Relaxed structures: WSe2

In WSe2, one Se atom in 16 was replaced by P, As or Br. All runs used one cell of 24 atoms, in which the atoms and the lattice relaxed.

P substituting for Se in WSe2 (P63/mmc), 1 in 16, relaxed in rVV10:
{"group": "P3m1", "cell": {"a": 6.713, "c": 13.02}, "sites": [["P", "1a", 0, 0, 0.8703], ["Se", "1a", 0, 0, 0.6199], ["Se", "1c", "2/3", "1/3", 0.1181], ["Se", "1c", "2/3", "1/3", 0.3777], ["Se", "3d", 0.0012, 0.5006, 0.8826], ["Se", "3d", 0.1658, 0.3316, 0.1177], ["Se", "3d", 0.167, 0.3339, 0.3781], ["Se", "3d", 0.5008, 0.0016, 0.6241], ["W", "1a", 0, 0, 0.2483], ["W", "1c", "2/3", "1/3", 0.754], ["W", "3d", 0.0004, 0.5002, 0.2475], ["W", "3d", 0.1636, 0.3272, 0.7539]]}

As substituting for Se in WSe2 (P63/mmc), 1 in 16, relaxed in rVV10:
{"group": "P3m1", "cell": {"a": 6.725, "c": 13.042}, "sites": [["As", "1a", 0, 0, 0.8816], ["Se", "1a", 0, 0, 0.6215], ["Se", "1c", "2/3", "1/3", 0.1187], ["Se", "1c", "2/3", "1/3", 0.3778], ["Se", "3d", 0.0008, 0.5004, 0.8806], ["Se", "3d", 0.1661, 0.3321, 0.1185], ["Se", "3d", 0.1668, 0.3337, 0.3781], ["Se", "3d", 0.5009, 0.0018, 0.6225], ["W", "1a", 0, 0, 0.2484], ["W", "1c", "2/3", "1/3", 0.7524], ["W", "3d", 0.0003, 0.5002, 0.2479], ["W", "3d", 0.1655, 0.3309, 0.7521]]}

Br substituting for Se in WSe2 (P63/mmc), 1 in 16, relaxed in rVV10:
{"group": "P3m1", "cell": {"a": 6.696, "c": 13.204}, "sites": [["Br", "1a", 0, 0, 0.887], ["Se", "1a", 0, 0, 0.6233], ["Se", "1c", "2/3", "1/3", 0.1211], ["Se", "1c", "2/3", "1/3", 0.3789], ["Se", "3d", 0.0013, 0.5006, 0.6193], ["Se", "3d", 0.1666, 0.3332, 0.3787], ["Se", "3d", 0.1668, 0.3336, 0.1213], ["Se", "3d", 0.5007, 0.0013, 0.8789], ["W", "1a", 0, 0, 0.2499], ["W", "1c", "2/3", "1/3", 0.7492], ["W", "3d", 0.1704, 0.3408, 0.7488], ["W", "3d", 0.5002, 0.0004, 0.25]]}
